Computed properties of BaSr3Ag4Sb4 (C2/m)

BaSr3Ag4Sb4 was derived from BaCuSb (P63/mmc) by replacing 75% of the Ba by Sr in an ordered pattern, then replacing Cu by Ag.

Method
r2SCAN: meta-GGA DFT (our DFT code), gave the structure
G0W0@r2SCAN: many-body GW (VASP), at the r2SCAN geometry
PBEsol: plane-wave DFT (our DFT code), relaxed for itself

Computing times, on virtual CPUs of a shared AMD EPYC server
Method | k-points | One run
r2SCAN (our DFT code) | 7×5×7 | 3.6 min on 2 CPUs
PBEsol (our DFT code) | 7×5×7 | 2 min on 2 CPUs
MS-B86bl (VASP) | 7×5×7 | not given
r2SCAN+SOC (our DFT code) | 7×5×7 | 3.8 min on 8 CPUs
HSE06 (our DFT code) | 7×5×7 | 77 s on 16 CPUs
G0W0@r2SCAN (VASP) | 3×2×3 | not given
One run is the wall time to compute the 12-atom cell from scratch, at fixed geometry with those k-points, plus any analysis of its bands, orbitals and charges, which differs between methods.

The G0W0@r2SCAN k-mesh misses a band edge, which was reached by a step of 0.40 eV along the r2SCAN bands. Spin-orbit coupling is left out of the properties listed below, though the crystal holds Sb.

Structure
data_BaSr3Ag4Sb4
_symmetry_space_group_name_H-M 'C2/m'
_symmetry_Int_Tables_number 12
_cell_length_a 19.535
_cell_length_b 4.803
_cell_length_c 8.318
_cell_angle_alpha 90
_cell_angle_beta 115.18
_cell_angle_gamma 90
loop_
_atom_site_label
_atom_site_fract_x
_atom_site_fract_y
_atom_site_fract_z
Ag1 0.1307 0 0.4632
Ag2 0.3696 0 0.0356
Sb1 0.128 0 0.7967
Sb2 0.6269 0 0.2914
Sr1 0.2499 0 0.2489
Sr2 0 0 0
Ba1 0 0.5 0.5

Stability
At 0 K, r2SCAN finds no imaginary vibration at the zone centre.

Properties
Property | r2SCAN | G0W0@r2SCAN | PBEsol
Band gap (eV) | 0.27 | 0.42 | 0.00
Formation energy (eV/atom) | −0.890 | n/a | −0.769
Volume per atom (Å³) | 29.43 | n/a | 28.16
Bulk modulus (GPa) | n/a | n/a | 48
Shear modulus (GPa) | n/a | n/a | 30

Local-orbital BLYP in the program SIESTA disagrees on the volume per atom, giving 32.14 Å³.